Relaxed structures: W3Fe

In W3Fe, every Fe atom was replaced by V, Mn, Mo or Ta. Each began in the structure of W3Fe, and the atoms and the lattice relaxed within its symmetry.

W3Fe (R-3m), spin-polarized, relaxed in r2SCAN (our DFT code):
{"group": "R-3m", "cell": {"a": 4.395, "c": 10.719}, "sites": [["Fe", "3b", 0, 0, 0.5], ["W", "3a", 0, 0, 0], ["W", "6c", 0, 0, 0.2508]]}

W3Fe (R-3m), spin-polarized, relaxed in PBEsol (our DFT code):
{"group": "R-3m", "cell": {"a": 4.36, "c": 10.629}, "sites": [["Fe", "3b", 0, 0, 0.5], ["W", "3a", 0, 0, 0], ["W", "6c", 0, 0, 0.2508]]}

W3Fe (R-3m), spin-polarized, relaxed in SOGGA (VASP):
{"group": "R-3m", "cell": {"a": 4.353, "c": 10.616}, "sites": [["Fe", "3b", 0, 0, 0.5], ["W", "3a", 0, 0, 0], ["W", "6c", 0, 0, 0.2507]]}

W3Fe (R-3m), spin-polarized, relaxed in HISS (our DFT code):
{"group": "R-3m", "cell": {"a": 4.387, "c": 10.811}, "sites": [["Fe", "3b", 0, 0, 0.5], ["W", "3a", 0, 0, 0], ["W", "6c", 0, 0, 0.2492]]}

W3Fe (R-3m), spin-polarized, relaxed in HSE06 (our DFT code):
{"group": "R-3m", "cell": {"a": 4.404, "c": 10.762}, "sites": [["Fe", "3b", 0, 0, 0.5], ["W", "3a", 0, 0, 0], ["W", "6c", 0, 0, 0.2506]]}

W3Mo (R-3m), relaxed in r2SCAN (our DFT code):
{"group": "R-3m", "cell": {"a": 4.474, "c": 10.963}, "sites": [["Mo", "3b", 0, 0, 0.5], ["W", "3a", 0, 0, 0], ["W", "6c", 0, 0, 0.25]]}

W3Mo (started in R-3m), relaxed in PBEsol (our DFT code):
{"group": "Fm-3m", "cell": {"a": 6.296}, "sites": [["Mo", "4b", 0, 0, 0.5], ["W", "4a", 0, 0, 0], ["W", "8c", 0.25, 0.25, 0.25]]}

W3Mo (R-3m), relaxed in SOGGA (VASP):
{"group": "R-3m", "cell": {"a": 4.445, "c": 10.897}, "sites": [["Mo", "3b", 0, 0, 0.5], ["W", "3a", 0, 0, 0], ["W", "6c", 0, 0, 0.25]]}

W3Mo (R-3m), relaxed in HISS (our DFT code):
{"group": "R-3m", "cell": {"a": 4.455, "c": 10.91}, "sites": [["Mo", "3b", 0, 0, 0.5], ["W", "3a", 0, 0, 0], ["W", "6c", 0, 0, 0.25]]}

W3Mo (R-3m), relaxed in HSE06 (our DFT code):
{"group": "R-3m", "cell": {"a": 4.466, "c": 10.931}, "sites": [["Mo", "3b", 0, 0, 0.5], ["W", "3a", 0, 0, 0], ["W", "6c", 0, 0, 0.25]]}

W3Ta (R-3m), relaxed in r2SCAN (our DFT code):
{"group": "R-3m", "cell": {"a": 4.518, "c": 11.064}, "sites": [["Ta", "3b", 0, 0, 0.5], ["W", "3a", 0, 0, 0], ["W", "6c", 0, 0, 0.25]]}

W3Ta (started in R-3m), relaxed in PBEsol (our DFT code):
{"group": "Fm-3m", "cell": {"a": 6.358}, "sites": [["Ta", "4b", 0, 0, 0.5], ["W", "4a", 0, 0, 0], ["W", "8c", 0.25, 0.25, 0.25]]}

W3Ta (R-3m), relaxed in SOGGA (VASP):
{"group": "R-3m", "cell": {"a": 4.49, "c": 10.996}, "sites": [["Ta", "3b", 0, 0, 0.5], ["W", "3a", 0, 0, 0], ["W", "6c", 0, 0, 0.25]]}

W3Ta (R-3m), relaxed in HISS (our DFT code):
{"group": "R-3m", "cell": {"a": 4.502, "c": 11.031}, "sites": [["Ta", "3b", 0, 0, 0.5], ["W", "3a", 0, 0, 0], ["W", "6c", 0, 0, 0.25]]}

W3Ta (R-3m), relaxed in HSE06 (our DFT code):
{"group": "R-3m", "cell": {"a": 4.511, "c": 11.047}, "sites": [["Ta", "3b", 0, 0, 0.5], ["W", "3a", 0, 0, 0], ["W", "6c", 0, 0, 0.25]]}

W3Ta (R-3m), held on the lattice of W3Fe, relaxed in r2SCAN (our DFT code):
{"group": "R-3m", "cell": {"a": 4.395, "c": 10.719}, "sites": [["Ta", "3b", 0, 0, 0.5], ["W", "3a", 0, 0, 0], ["W", "6c", 0, 0, 0.25]]}

W3Ta (R-3m), held on the lattice of W3Fe, relaxed in PBEsol (our DFT code):
{"group": "R-3m", "cell": {"a": 4.36, "c": 10.629}, "sites": [["Ta", "3b", 0, 0, 0.5], ["W", "3a", 0, 0, 0], ["W", "6c", 0, 0, 0.25]]}

W3Ta (R-3m), held on the lattice of W3Fe, relaxed in SOGGA (VASP):
{"group": "R-3m", "cell": {"a": 4.353, "c": 10.616}, "sites": [["Ta", "3b", 0, 0, 0.5], ["W", "3a", 0, 0, 0], ["W", "6c", 0, 0, 0.25]]}

W3Ta (R-3m), held on the lattice of W3Fe, relaxed in HISS (our DFT code):
{"group": "R-3m", "cell": {"a": 4.396, "c": 10.771}, "sites": [["Ta", "3b", 0, 0, 0.5], ["W", "3a", 0, 0, 0], ["W", "6c", 0, 0, 0.25]]}

W3Ta (R-3m), held on the lattice of W3Fe, relaxed in HSE06 (our DFT code):
{"group": "R-3m", "cell": {"a": 4.404, "c": 10.761}, "sites": [["Ta", "3b", 0, 0, 0.5], ["W", "3a", 0, 0, 0], ["W", "6c", 0, 0, 0.25]]}
